Relaxed structures: NaAg2AlCl6

Biaxial strain was applied to NaAg2AlCl6 in the (10-10) plane. Positive strain is tensile. Indices refer to the conventional cell of the ordered crystal (R3). The atoms and the rest of the lattice relaxed, so that the only stress is the imposed one.

NaAg2AlCl6 (R3), relaxed in r2SCAN (VASP):
{"group": "R3", "cell": {"a": 6.663, "c": 17.33}, "sites": [["Ag", "3a", 0, 0, 0.2126], ["Ag", "3a", 0, 0, 0.7273], ["Al", "3a", 0, 0, 0.5079], ["Cl", "9b", 0.0201, 0.7282, 0.5873], ["Cl", "9b", 0.0607, 0.3638, 0.0979], ["Na", "3a", 0, 0, 0.0021]]}

NaAg2AlCl6 (R3), +0.8% biaxial strain in the (10-10) plane, relaxed in r2SCAN (VASP):
10
Lattice="5.8255 3.357 1.917 5.8255 -3.3593 1.9211 5.8148 0.0024 -3.8049" pbc="T T T"
Cl 7.207 0.842 -1.664
Cl 9.923 -1.109 -1.552
Cl 9.919 1.927 -0.155
Ag 4.788 0.023 -0.002
Al 8.59 -0.001 0.015
Ag 13.772 -0.019 0.045
Na 17.422 -0.003 0.028
Cl 7.211 -1.883 0.13
Cl 7.211 1.038 1.581
Cl 9.925 -0.814 1.758

NaAg2AlCl6 (R3), +0.8% biaxial strain in the (10-10) plane, relaxed in PBEsol (GPAW):
10
Lattice="5.8374 3.3237 1.8983 5.8374 -3.3265 1.903 5.8252 0.0027 -3.7639" pbc="T T T"
Cl 9.908 -1.075 -1.578
Cl 7.18 0.899 -1.62
Cl 9.902 1.936 -0.112
Ag 4.899 0.023 -0.002
Al 8.577 -0.001 0.016
Na 17.464 -0.008 0.028
Cl 7.189 -1.875 0.064
Ag 13.935 -0.018 0.051
Cl 7.191 0.975 1.614
Cl 9.911 -0.857 1.745

NaAg2AlCl6 (R3), +1.6% biaxial strain in the (10-10) plane, relaxed in r2SCAN (VASP):
10
Lattice="5.8744 3.3823 1.9083 5.8744 -3.3873 1.9173 5.8557 0.0051 -3.767" pbc="T T T"
Cl 7.261 0.848 -1.647
Cl 9.988 -1.108 -1.536
Cl 9.982 1.936 -0.139
Ag 4.855 0.044 -0.004
Al 8.651 -0.001 0.026
Cl 7.269 -1.886 0.138
Ag 13.905 -0.038 0.085
Cl 7.27 1.036 1.592
Cl 9.991 -0.824 1.766
Na 11.702 -0.01 3.808

NaAg2AlCl6 (R3), +1.6% biaxial strain in the (10-10) plane, relaxed in PBEsol (GPAW):
10
Lattice="5.8878 3.3489 1.8927 5.8878 -3.3541 1.9019 5.8633 0.0052 -3.7192" pbc="T T T"
Cl 9.973 -1.071 -1.557
Cl 7.23 0.903 -1.595
Cl 9.964 1.947 -0.09
Ag 4.964 0.046 -0.004
Al 8.641 -0.001 0.033
Cl 7.249 -1.878 0.081
Ag 14.061 -0.036 0.104
Cl 7.255 0.973 1.632
Cl 9.981 -0.866 1.756
Na 11.736 -0.021 3.775

NaAg2AlCl6 (R3), +2.4% biaxial strain in the (10-10) plane, relaxed in r2SCAN (VASP):
10
Lattice="5.9235 3.4079 1.9013 5.9235 -3.415 1.9141 5.8959 0.0072 -3.7281" pbc="T T T"
Cl 7.314 0.854 -1.627
Cl 10.051 -1.106 -1.52
Cl 10.045 1.945 -0.12
Al 8.713 -0.002 0.038
Ag 4.921 0.065 -0.006
Cl 7.328 -1.891 0.147
Ag 14.036 -0.056 0.128
Cl 7.329 1.032 1.605
Cl 10.059 -0.833 1.773
Na 11.798 -0.015 3.79

NaAg2AlCl6 (R3), +2.4% biaxial strain in the (10-10) plane, relaxed in PBEsol (GPAW):
10
Lattice="5.9382 3.3742 1.8883 5.9382 -3.3815 1.9012 5.9014 0.0073 -3.6752" pbc="T T T"
Cl 7.278 0.908 -1.568
Cl 10.038 -1.065 -1.538
Cl 10.026 1.958 -0.067
Ag 5.029 0.068 -0.005
Cl 7.311 -1.883 0.097
Al 8.704 -0.002 0.05
Ag 14.188 -0.054 0.158
Cl 7.319 0.97 1.651
Cl 10.052 -0.875 1.766
Na 11.836 -0.033 3.758

NaAg2AlCl6 (R3), +2.4% biaxial strain in the (10-10) plane, other dimensions held, relaxed in r2SCAN (VASP):
10
Lattice="5.9144 3.4115 1.9234 5.9144 -3.4115 1.9234 5.9144 0 -3.8469" pbc="T T T"
Cl 7.317 0.871 -1.67
Cl 10.053 -1.098 -1.589
Cl 10.043 1.951 -0.153
Ag 4.9 0.03 -0.011
Al 8.714 -0.001 -0.003
Ag 14.042 -0.028 0.032
Cl 7.329 -1.895 0.085
Cl 7.325 1.017 1.587
Cl 10.052 -0.841 1.745
Na 11.801 -0.007 3.824

NaAg2AlCl6 (R3), +2.4% biaxial strain in the (10-10) plane, other dimensions held, relaxed in PBEsol (GPAW):
10
Lattice="5.9259 3.3779 1.9045 5.9259 -3.3779 1.9045 5.9259 0 -3.809" pbc="T T T"
Cl 10.037 -1.059 -1.622
Cl 7.287 0.93 -1.621
Cl 10.024 1.964 -0.113
Cl 7.31 -1.888 0.013
Ag 5.002 0.031 -0.014
Al 8.704 -0.002 -0.004
Ag 14.199 -0.026 0.034
Cl 7.308 0.948 1.619
Cl 10.039 -0.883 1.729
Na 5.92 3.362 1.884
